Relaxed structures: HSbS2

In HSbS2, a fraction x of the Sb atoms was replaced by Bi. Every composition used one cell of 8 atoms with 2 of these sites, and the atoms and the lattice relaxed.

HSbS2 (C2/m), relaxed in rVV10 (our DFT code):
{"group": "C2/m", "cell": {"a": 14.622, "b": 3.997, "c": 5.966, "beta": 96.71}, "sites": [["H", "4i", 0.0815, 0.5, 0.9814], ["S", "4i", 0.0701, 0.5, 0.7512], ["S", "4i", 0.1647, 0, 0.3246], ["Sb", "4i", 0.2005, 0, 0.7373]]}

HSbS2 (C2/m), relaxed in vdW-DF3-opt1 (Quantum ESPRESSO):
{"group": "C2/m", "cell": {"a": 14.373, "b": 3.891, "c": 5.852, "beta": 97.23}, "sites": [["H", "4i", 0.0834, 0.5, 0.9903], ["S", "4i", 0.0724, 0.5, 0.7545], ["S", "4i", 0.163, 0, 0.3284], ["Sb", "4i", 0.2047, 0, 0.7461]]}

HSbS2 (C2/m), relaxed in BLYP+D3 (SIESTA):
{"group": "C2/m", "cell": {"a": 14.451, "b": 4.097, "c": 6.258, "beta": 97.53}, "sites": [["H", "4i", 0.0828, 0.5, 0.9719], ["S", "4i", 0.0674, 0.5, 0.749], ["S", "4i", 0.1616, 0, 0.3241], ["Sb", "4i", 0.1992, 0, 0.7253]]}

HSbS2 (C2/m), relaxed in LDA (CP2K):
{"group": "C2/m", "cell": {"a": 14.119, "b": 3.848, "c": 5.769, "beta": 98.04}, "sites": [["H", "4i", 0.0831, 0.5, 0.9942], ["S", "4i", 0.0702, 0.5, 0.7548], ["S", "4i", 0.1618, 0, 0.3231], ["Sb", "4i", 0.2038, 0, 0.7473]]}

H2BiSbS4 (Cm), unstable to distortion according to a learned potential, relaxed in vdW-DF3-opt1 (Quantum ESPRESSO):
{"group": "Cm", "cell": {"a": 15.991, "b": 4.002, "c": 5.574, "beta": 90.78}, "sites": [["Bi", "2a", 0.185, 0, 0.73], ["H", "2a", 0.0766, 0.5, 0.9927], ["H", "2a", 0.4282, 0, 0.0279], ["S", "2a", 0.0627, 0.5, 0.75], ["S", "2a", 0.1879, 0, 0.2549], ["S", "2a", 0.3153, 0.5, 0.7087], ["S", "2a", 0.4303, 0, 0.2733], ["Sb", "2a", 0.3141, 0.5, 0.2624]]}

HBiS2 (C2/m), unstable to distortion according to a learned potential, relaxed in r2SCAN+D3(BJ) (our DFT code):
{"group": "C2/m", "cell": {"a": 16.611, "b": 4.075, "c": 5.566, "beta": 90.43}, "sites": [["Bi", "4i", 0.1842, 0, 0.736], ["H", "4i", 0.0746, 0.5, 0.9835], ["S", "4i", 0.0679, 0.5, 0.7416], ["S", "4i", 0.1927, 0, 0.2561]]}

HBiS2 (C2/m), unstable to distortion according to a learned potential, relaxed in HSE06+D3(BJ) (our DFT code):
{"group": "C2/m", "cell": {"a": 16.041, "b": 4.024, "c": 5.509, "beta": 92.96}, "sites": [["Bi", "4i", 0.182, 0, 0.7353], ["H", "4i", 0.0748, 0.5, 0.9886], ["S", "4i", 0.0625, 0.5, 0.7445], ["S", "4i", 0.1921, 0, 0.2419]]}

HBiS2 (C2/m), unstable to distortion according to a learned potential, relaxed in LDA (CP2K):
{"group": "C2/m", "cell": {"a": 15.928, "b": 4.026, "c": 5.508, "beta": 93.18}, "sites": [["Bi", "4i", 0.1825, 0, 0.7366], ["H", "4i", 0.0742, 0.5, 0.9937], ["S", "4i", 0.0619, 0.5, 0.7463], ["S", "4i", 0.1895, 0, 0.2397]]}
